Relaxed structures: RuPdSi4

In RuPdSi4, every Ru atom was replaced by Co or Pt. Each began in the structure of RuPdSi4, and the atoms and the lattice relaxed within its symmetry.

RuPdSi4 (R-3m), relaxed in SCAN+rVV10 (VASP):
{"group": "R-3m", "cell": {"a": 3.988, "c": 19.747}, "sites": [["Pd", "3b", 0, 0, 0.5], ["Ru", "3a", 0, 0, 0], ["Si", "6c", 0, 0, 0.122], ["Si", "6c", 0, 0, 0.3728]]}

RuPdSi4 (R-3m), relaxed in LDA (SIESTA):
{"group": "R-3m", "cell": {"a": 4.004, "c": 19.581}, "sites": [["Pd", "3b", 0, 0, 0.5], ["Ru", "3a", 0, 0, 0], ["Si", "6c", 0, 0, 0.1229], ["Si", "6c", 0, 0, 0.3716]]}

CoPdSi4 (R-3m), relaxed in PBEsol (GPAW):
{"group": "R-3m", "cell": {"a": 3.869, "c": 19.549}, "sites": [["Co", "3a", 0, 0, 0], ["Pd", "3b", 0, 0, 0.5], ["Si", "6c", 0, 0, 0.1159], ["Si", "6c", 0, 0, 0.37]]}

CoPdSi4 (R-3m), relaxed in SCAN+rVV10 (VASP):
{"group": "R-3m", "cell": {"a": 3.847, "c": 19.427}, "sites": [["Co", "3a", 0, 0, 0], ["Pd", "3b", 0, 0, 0.5], ["Si", "6c", 0, 0, 0.116], ["Si", "6c", 0, 0, 0.3699]]}

CoPdSi4 (R-3m), relaxed in LDA (SIESTA):
{"group": "R-3m", "cell": {"a": 3.837, "c": 19.438}, "sites": [["Co", "3a", 0, 0, 0], ["Pd", "3b", 0, 0, 0.5], ["Si", "6c", 0, 0, 0.1155], ["Si", "6c", 0, 0, 0.3697]]}

PtPdSi4 (R-3m), relaxed in r2SCAN (VASP):
{"group": "R-3m", "cell": {"a": 4.085, "c": 19.922}, "sites": [["Pd", "3b", 0, 0, 0.5], ["Pt", "3a", 0, 0, 0], ["Si", "6c", 0, 0, 0.1257], ["Si", "6c", 0, 0, 0.375]]}

PtPdSi4 (R-3m), relaxed in PBEsol (GPAW):
{"group": "R-3m", "cell": {"a": 4.088, "c": 19.864}, "sites": [["Pd", "3b", 0, 0, 0.5], ["Pt", "3a", 0, 0, 0], ["Si", "6c", 0, 0, 0.1261], ["Si", "6c", 0, 0, 0.3749]]}

PtPdSi4 (R-3m), relaxed in SCAN+rVV10 (VASP):
{"group": "R-3m", "cell": {"a": 4.045, "c": 19.842}, "sites": [["Pd", "3b", 0, 0, 0.5], ["Pt", "3a", 0, 0, 0], ["Si", "6c", 0, 0, 0.1251], ["Si", "6c", 0, 0, 0.3753]]}

PtPdSi4 (R-3m), relaxed in LDA (SIESTA):
{"group": "R-3m", "cell": {"a": 4.072, "c": 19.778}, "sites": [["Pd", "3b", 0, 0, 0.5], ["Pt", "3a", 0, 0, 0], ["Si", "6c", 0, 0, 0.1261], ["Si", "6c", 0, 0, 0.3748]]}

CoPdSi4 (R-3m), held on the lattice of RuPdSi4, relaxed in r2SCAN (VASP):
{"group": "R-3m", "cell": {"a": 4.028, "c": 19.668}, "sites": [["Co", "3a", 0, 0, 0], ["Pd", "3b", 0, 0, 0.5], ["Si", "6c", 0, 0, 0.1173], ["Si", "6c", 0, 0, 0.3687]]}

CoPdSi4 (R-3m), held on the lattice of RuPdSi4, relaxed in PBEsol (GPAW):
{"group": "R-3m", "cell": {"a": 4.015, "c": 19.761}, "sites": [["Co", "3a", 0, 0, 0], ["Pd", "3b", 0, 0, 0.5], ["Si", "6c", 0, 0, 0.1172], ["Si", "6c", 0, 0, 0.369]]}

CoPdSi4 (R-3m), held on the lattice of RuPdSi4, relaxed in SCAN+rVV10 (VASP):
{"group": "R-3m", "cell": {"a": 3.99, "c": 19.73}, "sites": [["Co", "3a", 0, 0, 0], ["Pd", "3b", 0, 0, 0.5], ["Si", "6c", 0, 0, 0.1173], ["Si", "6c", 0, 0, 0.3689]]}

CoPdSi4 (R-3m), held on the lattice of RuPdSi4, relaxed in LDA (SIESTA):
{"group": "R-3m", "cell": {"a": 4.005, "c": 19.564}, "sites": [["Co", "3a", 0, 0, 0], ["Pd", "3b", 0, 0, 0.5], ["Si", "6c", 0, 0, 0.1174], ["Si", "6c", 0, 0, 0.3684]]}
